Relaxed structures: Mo3GeSi5

One point defect at a time was put into Mo3GeSi5: Si vacancy (next to 3 Ge, 5 Mo and 2 Si); Mo vacancy (next to 1 Ge and 9 Si). The perfect cell has 27 atoms. Its lattice was held, and the atoms relaxed.

A neutral Si vacancy (next to 3 Ge, 5 Mo and 2 Si) in Mo3GeSi5 (Fmm2), 27-atom cell, relaxed in r2SCAN:
{"group": "Fmm2", "cell": {"a": 13.671, "b": 13.675, "c": 7.877}, "sites": [["Ge", "4a", 0, 0, 0.9807], ["Ge", "8c", 0, 0.1611, 0.5045], ["Mo", "4a", 0, 0, 0.3214], ["Mo", "8c", 0, 0.1724, 0.8377], ["Mo", "8d", 0.1728, 0, 0.8357], ["Mo", "16e", 0.168, 0.1673, 0.3323], ["Si", "8c", 0, 0.1662, 0.1661], ["Si", "8d", 0.1657, 0, 0.4992], ["Si", "8d", 0.1672, 0, 0.1663], ["Si", "16e", 0.1653, 0.1628, 0.6713], ["Si", "16e", 0.1666, 0.1672, 0.9988]]}

A neutral Si vacancy (next to 3 Ge, 5 Mo and 2 Si) in Mo3GeSi5 (Fmm2), 27-atom cell, relaxed in PBEsol:
{"group": "Fmm2", "cell": {"a": 13.616, "b": 13.618, "c": 7.878}, "sites": [["Ge", "4a", 0, 0, 0.3119], ["Ge", "8c", 0, 0.1584, 0.8394], ["Mo", "4a", 0, 0, 0.6535], ["Mo", "8c", 0, 0.1727, 0.1713], ["Mo", "8d", 0.173, 0, 0.1691], ["Mo", "16e", 0.168, 0.1673, 0.6654], ["Si", "8c", 0, 0.1665, 0.4991], ["Si", "8d", 0.1632, 0, 0.8338], ["Si", "8d", 0.1672, 0, 0.4989], ["Si", "16e", 0.1656, 0.1634, 0.0044], ["Si", "16e", 0.1665, 0.1673, 0.3324]]}

A neutral Mo vacancy (next to 1 Ge and 9 Si) in Mo3GeSi5 (Fmm2), 27-atom cell, relaxed in r2SCAN:
26
Lattice="0 6.8354 -3.9385 0 6.8354 3.9385 6.8373 0 -3.9385" pbc="T T T"
Ge 4.555 6.838 -6.557
Si 2.279 6.819 -5.216
Si 4.523 9.138 -5.188
Mo 6.832 4.547 -3.949
Mo 4.569 6.828 -3.938
Si 6.827 2.278 -2.667
Ge 2.279 6.928 -2.678
Si 4.569 9.113 -2.667
Si 4.546 4.555 -2.634
Si 2.279 4.501 -1.258
Si 0.016 6.84 -1.31
Si 4.543 6.84 -1.31
Si 0.008 11.353 -1.303
Si 4.55 11.353 -1.303
Si 0.035 2.302 -1.25
Si 2.279 9.149 -1.25
Mo 4.564 4.547 -0.01
Mo 2.279 6.847 0.001
Mo 6.826 6.828 0
Mo 0.014 9.127 -0.012
Mo 4.544 9.127 -0.012
Mo 2.279 11.371 -0.009
Si 2.279 4.537 1.262
Ge 0.003 6.838 1.321
Si 2.279 9.106 1.262
Si 0.012 11.391 1.304

A neutral Mo vacancy (next to 1 Ge and 9 Si) in Mo3GeSi5 (Fmm2), 27-atom cell, relaxed in PBEsol:
26
Lattice="0 6.808 -3.9388 0 6.808 3.9388 6.8089 0 -3.9388" pbc="T T T"
Ge 4.536 6.811 -6.557
Si 2.27 6.802 -5.217
Si 4.499 9.098 -5.191
Mo 6.802 4.531 -3.949
Mo 4.551 6.799 -3.939
Si 6.807 2.269 -2.666
Ge 2.27 6.898 -2.677
Si 4.541 9.077 -2.666
Si 4.528 4.536 -2.633
Si 0.04 2.29 -1.252
Si 2.27 4.483 -1.26
Si 0.015 6.812 -1.31
Si 4.525 6.812 -1.31
Si 2.27 9.11 -1.252
Si 0.007 11.31 -1.304
Si 4.532 11.31 -1.304
Mo 4.546 4.531 -0.01
Mo 2.27 6.818 0.001
Mo 6.797 6.799 0
Mo 0.012 9.09 -0.012
Mo 4.527 9.09 -0.012
Mo 2.27 11.327 -0.009
Si 2.27 4.512 1.263
Ge 0.003 6.811 1.32
Si 2.27 9.069 1.264
Si 0.011 11.344 1.305
